Relaxed structures: InSe

In a sheet of InSe, a fraction x of the Se atoms was replaced by Te. Every composition used one cell of 8 atoms with 4 of these sites, and the atoms and the in-plane lattice relaxed.

A sheet of In2TeSe, relaxed in PBE (VASP):
8
Lattice="6.0567 -0.1306 0 -2.7849 8.0113 0 0 0 16.5184" pbc="T T F"
Te 3.055 1.055 6.323
Se 1.668 5.088 6.614
In 3.359 3.445 7.916
In 1.988 7.407 7.944
In 1.284 0.474 8.574
In -0.088 4.436 8.603
Se 1.604 2.793 9.904
Te 0.217 6.826 10.195
